Relaxed structures: La2RuTiO6

Hydrostatic pressure was applied to La2RuTiO6. The atoms and the lattice relaxed at each pressure.

La2RuTiO6 (Fm-3m), at 5 GPa, relaxed in LDA (Quantum ESPRESSO):
{"group": "Fm-3m", "cell": {"a": 7.704}, "sites": [["La", "8c", 0.25, 0.25, 0.25], ["O", "24e", 0, 0, 0.2544], ["Ru", "4a", 0, 0, 0], ["Ti", "4b", 0, 0, 0.5]]}

La2RuTiO6 (Fm-3m), at 10 GPa, relaxed in LDA (Quantum ESPRESSO):
{"group": "Fm-3m", "cell": {"a": 7.655}, "sites": [["La", "8c", 0.25, 0.25, 0.25], ["O", "24e", 0, 0, 0.2544], ["Ru", "4a", 0, 0, 0], ["Ti", "4b", 0, 0, 0.5]]}

La2RuTiO6 (Fm-3m), at 15 GPa, relaxed in LDA (Quantum ESPRESSO):
{"group": "Fm-3m", "cell": {"a": 7.61}, "sites": [["La", "8c", 0.25, 0.25, 0.25], ["O", "24e", 0, 0, 0.2543], ["Ru", "4a", 0, 0, 0], ["Ti", "4b", 0, 0, 0.5]]}
